Hexagonal LaGdNi4Ga2 from first principles

This crystal was derived from LaYNi4Ga2 (P-6m2) by replacing Y by Gd.

The DFT code relaxed the cell in PBEsol, with the DFT code's soft PAW datasets, plane waves to 420 eV, Gaussian smearing of 0.1 eV. A copy was also relaxed with the machine-learned potential PET-OMat-S and r2SCAN.

Computing times, on virtual CPUs of a shared AMD EPYC server
Method | k-points | One run
PBEsol | 11×11×4 | 2.3 min on 2 CPUs
r2SCAN | 11×11×4 | 93 s on 4 CPUs
PET-OMat-S | n/a | under 1 s on 1 CPU
One run is the wall time to compute the 8-atom cell from scratch, at fixed geometry with those k-points, plus any analysis of its bands, orbitals and charges, which differs between methods.

PBEsol: Without U the 4f levels lie too near the Fermi level. r2SCAN: Without U the 4f levels lie too near the Fermi level. The density of states is a broadened average over interpolated bands, and can be 20% or more from the value at the Fermi level itself. Bulk LaGdNi4Ga2 was computed with parallel spins. At its relaxed geometry under PBEsol, the lower of two antiparallel starts ends within 15 meV per magnetic atom, so the true order is left open.

Property | Method and value
Formation energy (eV/atom) | PBEsol gives −0.529, PET-OMat-S gives −0.521, r2SCAN gives −0.504
Spin moment per atom (μB) | PBEsol gives 0.88, r2SCAN gives 0.90
Volume per atom (Å³) | PBEsol gives 16.90, PET-OMat-S gives 17.64, r2SCAN gives 17.43
Bulk modulus (GPa) | PBEsol gives 93, PET-OMat-S gives 80, r2SCAN gives 94
Density of states at E_F (states/eV per atom) | PBEsol gives 0.64, r2SCAN gives 0.62
Shear modulus (GPa) | PBEsol gives 38, PET-OMat-S gives 34, r2SCAN gives 36

It has no band gap in PBEsol, and the states at the Fermi level are mainly Ni d and Ga p.

At 0 K, PBEsol finds no imaginary vibration at the zone centre.

Hexagonal, P-6m2 (No. 187), with a = 4.131 Å, c = 9.151 Å
Ni 2i (2/3, 1/3, 0.310), 2g (0, 0, 0.206)
Ga 2h (1/3, 2/3, 0.261)
Gd 1b (0, 0, 1/2)
La 1e (2/3, 1/3, 0)